Tetragonal Nb4VRu5 from first principles

Nb4VRu5 was derived from Nb4VRh5 (P4/mmm) by replacing Rh by Ru.

The geometry is from r2SCAN (VASP, 500 eV cutoff) under symmetry constraints. Single-point runs followed with RPA@r2SCAN (VASP). Values from PBEsol (VASP) and the machine-learned potential SevenNet-l3i5 follow a separate relaxation.

Computing times, on virtual CPUs of a shared Intel Xeon server
Method | k-points | One run
r2SCAN (VASP) | 12×12×2 | not given
r2SCAN (GPAW) | 12×12×2 | 5.3 min on 8 CPUs
PBEsol (VASP) | 12×12×2 | not given
RPA@r2SCAN (VASP) | n/a | not given
SevenNet-l3i5 | n/a | under 1 s on 1 CPU
One run is the wall time to compute the 10-atom cell from scratch, at fixed geometry with those k-points, plus any analysis of its bands, orbitals and charges, which differs between methods. The RPA's time for a cell covers about twenty starts of its program, on the primitive cell and several k-meshes, which count as one run.

A machine-learned potential finds that this structure, once disturbed, distorts and gains at least 7 meV per atom. The RPA's numerical error is about 5 meV per atom in a crystal with a clear gap and 15 in one without, or at times three times that, so it doesn't resolve smaller differences. The density of states is a broadened average over interpolated bands, and can be 20% or more from the value at the Fermi level itself.

Formation energy (eV/atom): r2SCAN gives −0.257, PBEsol gives −0.194, RPA@r2SCAN gives −0.223, SevenNet-l3i5 gives −0.197
Volume per atom (Å³): r2SCAN gives 15.35, PBEsol gives 15.01, SevenNet-l3i5 gives 15.66
Density of states at E_F (states/eV per atom): r2SCAN gives 1.00, PBEsol gives 1.10

It has no band gap in r2SCAN, and the states at the Fermi level are mainly Ru d and Nb d.

At 0 K, SevenNet-l3i5 finds it unstable, with imaginary vibration at the zone centre (down to 85i cm⁻¹).

data_Nb4VRu5
_symmetry_space_group_name_H-M 'P4/mmm'
_symmetry_Int_Tables_number 123
_cell_length_a 3.017
_cell_length_b 3.017
_cell_length_c 16.863
_cell_angle_alpha 90
_cell_angle_beta 90
_cell_angle_gamma 90
loop_
_atom_site_label
_atom_site_fract_x
_atom_site_fract_y
_atom_site_fract_z
V1 0 0 0
Nb1 0 0 0.1941
Nb2 0 0 0.3986
Ru1 0.5 0.5 0.5
Ru2 0.5 0.5 0.0844
Ru3 0.5 0.5 0.304